Crystal record: Mn2FeF9 (C2/c)

The starting structure is that of FeF3 (Cmcm), with the Fe on one of its sites replaced by Mn.

VASP relaxed the atoms and the lattice in PBE+U, with PBE PAW potentials (F, Mn_pv, Fe_pv), a 520 eV cutoff, Gaussian smearing of 0.05 eV, U = 3.9 eV on Mn d, U = 5.3 eV on Fe d and 4×4×3 k-points along the computed cell's own vectors. r2SCAN was run once at that geometry, with no U, from the same starting spins. The spins are collinear and spin–orbit coupling is left out, so no moment has an orbital part. An atom's moment is the part within a sphere round it, so the atoms' moments needn't add up to the cell's. In a test, such moments on V to Ni lay typically 0.2 to 0.4 μB from measured ordered moments. In a test, a search of spin orders like the one below ended with antiparallel spins for three in four known antiferromagnets, and with parallel ones for seven in eight ferromagnets.

Computing times, on virtual CPUs of a shared Intel Xeon server
Method | k-points | Work | Runs | Total CPU time
PBE+U (VASP) | 4×4×3 | 1 cell of 24 atoms, relaxed | 26 | 30 h
r2SCAN (VASP) | 4×4×3 | 1 cell of 24 atoms, fixed geometry | 1 | 3.7 h
A total includes any relaxation, mostly from another method's geometry, and further runs for band edges, spin states, other properties or references, whose cells and meshes can differ.

The PBE+U formation energy is against the pure elements, each relaxed by the same method but with no U on Mn or Fe. It includes the fitted corrections of Wang et al. (2021) that the Materials Project uses: −0.462 eV for each F, −1.668 eV for each Mn and −2.256 eV for each Fe. In a test on known compounds, such values lay typically 0.05 eV per atom from measured enthalpies, and over 0.18 in one case of ten. It doesn't show whether the crystal is stable against other compounds.

The crystal is monoclinic (C2/c). Its 24-atom cell in fractional coordinates:
a, b, c = 7.472, 7.472, 7.758 Å; α, β, γ = 89.68°, 89.68°, 118.66°
F 0.787 0.5764 0.0295
F 0.2132 0.4225 0.9696
F 0.2127 0.423 0.5287
F 0.7875 0.5759 0.4704
F 0.5765 0.7869 0.9704
F 0.4237 0.2121 0.0287
F 0.4231 0.2126 0.4696
F 0.5771 0.7864 0.5295
F 0.8035 0.2294 0.536
F 0.1967 0.7696 0.4631
F 0.23 0.8028 0.036
F 0.7702 0.1961 0.9631
F 0.9934 0.4471 0.2342
F 0.0068 0.5518 0.7649
F 0.4478 0.9928 0.7342
F 0.5525 0.0061 0.2649
F 0.5252 0.4743 0.7495
F 0.475 0.5246 0.2495
Mn 0.0001 0.4995 0.4995
Mn 0.0001 0.4995 0.9995
Mn 0.5001 0.9995 0.4995
Mn 0.5001 0.9995 0.9995
Fe 0.5001 0.4995 0.4995
Fe 0.5001 0.4995 0.9995

Spin moments in μB, in the same order of atoms:
PBE+U: 0.07 0.07 0.07 0.07 0.07 0.07 0.07 0.07 0.02 0.02 0.02 0.02 0.02 0.02 0.02 0.02 0.14 0.14 3.88 3.90 3.90 3.88 4.46 4.46
r2SCAN: 0.10 0.10 0.10 0.10 0.10 0.10 0.10 0.10 0.04 0.04 0.04 0.04 0.04 0.04 0.04 0.04 0.18 0.18 3.81 3.83 3.83 3.81 4.31 4.31

Property | Method and value
Net spin moment of the 24-atom cell | PBE+U gives 26.00 μB, r2SCAN gives 26.00 μB
Formation energy | PBE+U gives −2.736 eV/atom
Volume | PBE+U gives 15.84 Å³ per atom

In PBE+U the state given has parallel spins, and a gap at the computed k-points. Its spins started with sizes of 5 μB on Mn and 5 μB on Fe. The crystal was first relaxed from a start with parallel spins, and two other patterns of signs were then tried at that geometry. The first state was taken further. The nearest other had antiparallel spins that cancel, and lay 123 meV per atom of Fe or Mn above it. An order that wasn't tried may lie lower. While the symmetry was kept, the lowest of these states had partly filled d levels and no gap. So it was relaxed again with no symmetry, which lets the d orbitals fill otherwise. That lowered it by 30 meV per atom, and gave the structure and values here. The orders weren't compared again. Any distortions of under 0.02 Å were then averaged out. The crystal started in the space group Cmcm and ended in C2/c. That change may belong to this one state at 0 K, and need not be seen in a sample.